Crystal record: Ir2PtNi (Pmm2)

Ir2PtNi was derived from Ir2CoNi (I-4m2) by replacing Co by Pt, then relaxing it anew from a structure of space group Pmm2.

Our DFT code relaxed the cell in r2SCAN, with our DFT code's soft PAW datasets, plane waves to 500 eV, Gaussian smearing of 0.1 eV. That geometry also served for the hybrid HSE06 (our DFT code) and RPA@r2SCAN (VASP). A copy was also relaxed with PBEsol (our DFT code).

Computing times, on virtual CPUs of a shared AMD EPYC server
Method | k-points | One run
r2SCAN (our DFT code) | 14×10×7 | 79 s on 1 CPU
r2SCAN (VASP) | 14×10×7 | not given
PBEsol (our DFT code) | 14×10×7 | 48 s on 1 CPU
MS-PBEl (VASP) | 14×10×7 | not given
r2SCAN (our DFT code, second run) | 14×10×7 | 2.2 min on 1 CPU
HSE06 (our DFT code) | 11×8×6 | 63 s on 4 CPUs
RPA@r2SCAN (VASP) | n/a | not given
PBEsol+DMFT (w2dynamics) | 14×10×6 | not given
One run is the wall time to compute the 4-atom cell from scratch, at fixed geometry with those k-points, plus any analysis of its bands, orbitals and charges, which differs between methods. The RPA's time for a cell covers about twenty starts of its program, on the primitive cell and several k-meshes, which count as one run. DMFT's k-points and times are for primitive cells, which can have fewer atoms, and one run covers its bands and all the iterations of its loop.

The properties listed below are for a state with no moment on Ni. The RPA's numerical error is about 5 meV per atom in a crystal with a clear gap and 15 in one without, or at times three times that, so it doesn't resolve smaller differences. Its formation energies count from magnetic elements whose own energies can be 0.1 to 0.2 eV per atom off. The Fermi velocity is from interpolated bands, which at times puts it 10 to 20% too low. HSE06 tends to make a metal's bands too wide and its moments too large, so a GGA is often nearer to measurement. The density of states is a broadened average over interpolated bands, and can be 20% or more from the value at the Fermi level itself.

Orthorhombic, Pmm2 (No. 25), with a = 2.717 Å, b = 3.753 Å, c = 5.354 Å
Pt 1a (0, 0, 0.005)
Ni 1d (1/2, 1/2, 0.250)
Ir 1a (0, 0, 0.495), 1d (1/2, 1/2, 0.731)

At 0 K, PBEsol finds no imaginary vibration at the zone centre. In RPA@r2SCAN (VASP), at the r2SCAN geometry, another structure, of space group I-4m2, lies 11 meV/atom higher.

Property | Method and value
Formation energy (eV/atom) | r2SCAN gives 0.012, PBEsol gives 0.000, RPA@r2SCAN gives −0.015
Volume per atom (Å³) | r2SCAN gives 13.65, PBEsol gives 13.48
Bulk modulus (GPa) | PBEsol gives 319
Density of states at E_F (states/eV per atom) | r2SCAN gives 1.13, HSE06 gives 0.81, PBEsol gives 1.17
Shear modulus (GPa) | PBEsol gives 150
Debye temperature from elasticity (K) | PBEsol gives 386
Highest phonon at Γ (cm⁻¹) | PBEsol gives 226
Mean Fermi velocity (10⁵ m/s) | r2SCAN gives 3.3, HSE06 gives 4.4, PBEsol gives 3.2

It has no band gap in r2SCAN, and the states at the Fermi level are mainly Ir d and Ni d. It has none in HSE06 either. Dynamical mean-field theory (PBEsol+DMFT in w2dynamics; U = 8.5 eV and J = 0.93 eV on Ni d) describes the paramagnet at 600 K. Such results depend on U and J. The paramagnet is a Fermi liquid. It has a mass enhancement of 1.2 and no large unscreened d moment.